Relaxed structures: In2AsSb

In In2AsSb, every As atom was replaced by N or P. Each began in the structure of In2AsSb, and the atoms and the lattice relaxed within its symmetry.

In2AsSb (P-4m2), relaxed in PBE+D3 (CP2K):
{"group": "P-4m2", "cell": {"a": 4.523, "c": 12.704}, "sites": [["As", "2g", 0, 0.5, 0.1161], ["In", "1b", 0.5, 0.5, 0], ["In", "1c", 0.5, 0.5, 0.5], ["In", "2e", 0, 0, 0.2327], ["Sb", "2g", 0, 0.5, 0.6336]]}

In2NSb (P-4m2), relaxed in LDA (VASP):
{"group": "P-4m2", "cell": {"a": 4.014, "c": 11.391}, "sites": [["In", "1b", 0.5, 0.5, 0], ["In", "1c", 0.5, 0.5, 0.5], ["In", "2e", 0, 0, 0.1703], ["N", "2g", 0, 0.5, 0.0821], ["Sb", "2g", 0, 0.5, 0.6609]]}

In2NSb (P-4m2), relaxed in PBE+D3 (CP2K):
{"group": "P-4m2", "cell": {"a": 4.095, "c": 11.673}, "sites": [["In", "1b", 0.5, 0.5, 0], ["In", "1c", 0.5, 0.5, 0.5], ["In", "2e", 0, 0, 0.1723], ["N", "2g", 0, 0.5, 0.0834], ["Sb", "2g", 0, 0.5, 0.66]]}

In2PSb (P-4m2), relaxed in LDA (VASP):
{"group": "P-4m2", "cell": {"a": 4.351, "c": 12.255}, "sites": [["In", "1b", 0.5, 0.5, 0], ["In", "1c", 0.5, 0.5, 0.5], ["In", "2e", 0, 0, 0.2237], ["P", "2g", 0, 0.5, 0.1116], ["Sb", "2g", 0, 0.5, 0.6378]]}

In2PSb (P-4m2), relaxed in PBE (GPAW):
{"group": "P-4m2", "cell": {"a": 4.442, "c": 12.536}, "sites": [["In", "1b", 0.5, 0.5, 0], ["In", "1c", 0.5, 0.5, 0.5], ["In", "2e", 0, 0, 0.2239], ["P", "2g", 0, 0.5, 0.1117], ["Sb", "2g", 0, 0.5, 0.6377]]}

In2PSb (P-4m2), relaxed in r2SCAN (VASP):
{"group": "P-4m2", "cell": {"a": 4.411, "c": 12.416}, "sites": [["In", "1b", 0.5, 0.5, 0], ["In", "1c", 0.5, 0.5, 0.5], ["In", "2e", 0, 0, 0.224], ["P", "2g", 0, 0.5, 0.1115], ["Sb", "2g", 0, 0.5, 0.6378]]}

In2PSb (P-4m2), relaxed in PBE+D3 (CP2K):
{"group": "P-4m2", "cell": {"a": 4.442, "c": 12.467}, "sites": [["In", "1b", 0.5, 0.5, 0], ["In", "1c", 0.5, 0.5, 0.5], ["In", "2e", 0, 0, 0.2232], ["P", "2g", 0, 0.5, 0.1112], ["Sb", "2g", 0, 0.5, 0.6383]]}

In2PSb (P-4m2), held on the lattice of In2AsSb, relaxed in LDA (VASP):
{"group": "P-4m2", "cell": {"a": 4.427, "c": 12.45}, "sites": [["In", "1b", 0.5, 0.5, 0], ["In", "1c", 0.5, 0.5, 0.5], ["In", "2e", 0, 0, 0.2242], ["P", "2g", 0, 0.5, 0.1118], ["Sb", "2g", 0, 0.5, 0.6376]]}

In2PSb (P-4m2), held on the lattice of In2AsSb, relaxed in PBE+D3 (CP2K):
{"group": "P-4m2", "cell": {"a": 4.523, "c": 12.704}, "sites": [["In", "1b", 0.5, 0.5, 0], ["In", "1c", 0.5, 0.5, 0.5], ["In", "2e", 0, 0, 0.2239], ["P", "2g", 0, 0.5, 0.1115], ["Sb", "2g", 0, 0.5, 0.6379]]}
